Orthorhombic Y2Mn3NiGe4 from first principles

This crystal was built from YMn2Ge2 (I4/mmm) by replacing 25% of the Mn by Ni in an ordered pattern.

The geometry is from PBEsol (420 eV cutoff) under symmetry constraints. Values from the machine-learned potential PET-OMat-S follow a separate relaxation.

Computing times, on virtual CPUs of a shared AMD EPYC server
Method | k-points | One run
PBEsol | 6×6×6 | 3.1 min on 1 CPU
r2SCAN | 6×6×6 | 2.8 min on 1 CPU
PET-OMat-S | n/a | under 1 s on 1 CPU
PBEsol+DMFT (w2dynamics) | 8×6×8 | not given
One run is the wall time to compute the 10-atom cell from scratch, at fixed geometry with those k-points, plus any analysis of its bands, orbitals and charges, which differs between methods. DMFT's k-points and times are for primitive cells, which can have fewer atoms, and one run covers its bands and all the iterations of its loop.

The formation energy's elemental references include antiferromagnetic fcc Mn. The density of states is a broadened average over interpolated bands, and can be 20% or more from the value at the Fermi level itself. Bulk Y2Mn3NiGe4 was computed with parallel spins. At its relaxed geometry under PBEsol, one antiparallel start ends within 15 meV per magnetic atom, so the true order is left open.

Property | PBEsol | PET-OMat-S
Formation energy (eV/atom) | −0.560 | −0.537
Spin moment per atom (μB) | 0.51 | n/a
Volume per atom (Å³) | 15.98 | 16.76
Bulk modulus (GPa) | 125 | 99
Density of states within 0.4 eV of E_F (states/eV per atom) | 0.69 | n/a
Shear modulus (GPa) | 63 | 53
Debye temperature from elasticity (K) | 390 | 359

It has no band gap in PBEsol. Dynamical mean-field theory (PBEsol+DMFT in w2dynamics; U = 6 eV and J = 0.76 eV on Mn d; U = 8.5 eV and J = 0.93 eV on Ni d) describes the paramagnet at 600 K. Such results depend on U and J. The paramagnet is a bad metal, in which d electrons of Mn scatter too strongly to form quasiparticles, so it has no mass enhancement. It has unscreened d moments of up to 2.4 μB.

At 0 K, PBEsol finds no imaginary vibration at the zone centre. Its PBEsol energy of mixing from YMn2Ge2 and YNi2Ge2 in the I4/mmm structure is +25 meV/atom.

data_Y2Mn3NiGe4
_symmetry_space_group_name_H-M 'C222'
_symmetry_Int_Tables_number 21
_cell_length_a 5.545
_cell_length_b 10.39
_cell_length_c 5.547
_cell_angle_alpha 90
_cell_angle_beta 90
_cell_angle_gamma 90
loop_
_atom_site_label
_atom_site_fract_x
_atom_site_fract_y
_atom_site_fract_z
Ni1 0 0 0.5
Mn1 0 0.5 0
Mn2 0 0.5 0.5
Mn3 0 0 0
Ge1 0.2525 0.1277 0.2498
Y1 0.25 0.25 0.75